Crystal record: YInO3 (R32)

The starting structure is that of In2O3 (R-3c), with half of the In replaced by Y in one ordered arrangement.

We optimised the atoms and lattice with plane-wave PBEsol, keeping the symmetry. We then ran the hybrid HSE06 on the result. For comparison we relaxed it with the machine-learned potential MACE-MPA-0.

Computing times, on virtual CPUs of a shared Intel Xeon (Granite Rapids) server
Method | k-points | One run
PBEsol | 7×7×7 | 86 s on 1 CPU
r2SCAN+D3(BJ) | 7×7×7 | 45 s on 1 CPU
HSE06 | 4×4×4 | 1.8 min on 2 CPUs
MACE-MPA-0 | n/a | under 1 s on 1 CPU
One run is the wall time to compute the 10-atom cell from scratch, at fixed geometry with those k-points, plus any analysis of its bands, orbitals and charges, which differs between methods.

The crystal is trigonal (R32). Its primitive cell in JSON:
{"lattice_angstrom": [[2.8041, 1.6189, 4.9904], [-2.8041, 1.6189, 4.9904], [0.0, -3.2379, 4.9904]], "species": ["O", "O", "O", "O", "O", "O", "Y", "Y", "In", "In"], "fractional": [[0.7884, 0.5, 0.2116], [0.5, 0.2116, 0.7884], [0.2116, 0.7884, 0.5], [0.6972, 0.0, 0.3028], [0.3028, 0.6972, 0.0], [0.0, 0.3028, 0.6972], [0.1081, 0.1081, 0.1081], [0.8919, 0.8919, 0.8919], [0.3943, 0.3943, 0.3943], [0.6057, 0.6057, 0.6057]]}

Y has 6 O at 2.19 to 2.35 Å; In has 6 O at 2.16 to 2.26 Å.

Property | PBEsol | HSE06 | MACE-MPA-0
Band gap (eV) | 2.62 | 4.20 | n/a
Formation energy (eV/atom) | −2.585 | n/a | −2.672
Volume per atom (Å³) | 13.59 | n/a | 14.20
Bulk modulus (GPa) | 156 | n/a | 144
Shear modulus (GPa) | 60 | n/a | 55

In PBEsol the gap is indirect; the valence edge is mainly O p.

At 0 K, PBEsol finds no imaginary vibration at the zone centre.